Computed properties of Ca6SeS5 (C2/m)

Ca6SeS5 was built from Ca6SeTe5 (C2/m) by replacing Te by S.

r2SCAN: meta-GGA DFT (VASP), gave the structure
HSE06: hybrid DFT (VASP), relaxed for itself
PBEsol: plane-wave DFT (VASP), relaxed for itself

Computing times, on virtual CPUs of a shared AMD EPYC server
Method | k-points | One run
r2SCAN (VASP) | 4×4×4 | not given
PBEsol (VASP) | 4×4×4 | not given
GLLB-SC (GPAW) | 4×4×4 | 8.1 min on 2 CPUs
M06-SX (VASP) | 2×2×2 | not given
HSE06 (VASP) | 2×2×2 | not given
One run is the wall time to compute the 12-atom cell from scratch, at fixed geometry with those k-points, plus any analysis of its bands, orbitals and charges, which differs between methods. Semilocal runs correct the energies, forces and stresses of HSE06 (VASP) for a coarse k-mesh, and a single run's time leaves them out.

The formation energy's elemental references include the S8 molecule. The HSE06 k-mesh is coarse, which can put its gap about 0.05 eV off.

Property | Method and value
Band gap (eV) | r2SCAN gives 2.74, HSE06 gives 3.33, PBEsol gives 2.09
Formation energy (eV/atom) | r2SCAN gives −2.431, HSE06 gives −2.282, PBEsol gives −2.175
Volume per atom (Å³) | r2SCAN gives 23.70, HSE06 gives 23.68, PBEsol gives 22.90
Bulk modulus (GPa) | r2SCAN gives 60, PBEsol gives 60
Harmonic-mean hole mass (m_e) | r2SCAN gives 0.51
Shear modulus (GPa) | r2SCAN gives 42, PBEsol gives 40

In r2SCAN the gap is indirect; the valence edge is mainly S p and Se p; the conduction edge is mainly Ca d. GLLB-SC in the program GPAW disagrees on the band gap, giving 4.58 eV.

At 0 K, the machine-learned potential PET-OMat-S finds no imaginary vibration at the zone centre.

The crystal is monoclinic (C2/m). Its primitive cell in extended XYZ format, in Å:
12
Lattice="3.5184 -6.0937 0.0003 3.5184 6.0937 0.0003 -2.3466 0 6.6326" pbc="T T T"
Ca -0.043 0 4.998
Ca 4.733 0 1.636
Ca 3.539 -2.068 4.991
Ca 1.151 2.068 1.642
Ca 1.151 -2.068 1.642
Ca 3.539 2.068 4.991
Se 2.345 0 3.317
S 0 0 0
S 3.518 -2.024 0
S 3.518 2.024 0
S 2.345 -4.063 3.317
S 2.345 4.063 3.317

Ca has 5 S at 2.83 to 2.88 and 1 Se at 2.92 Å.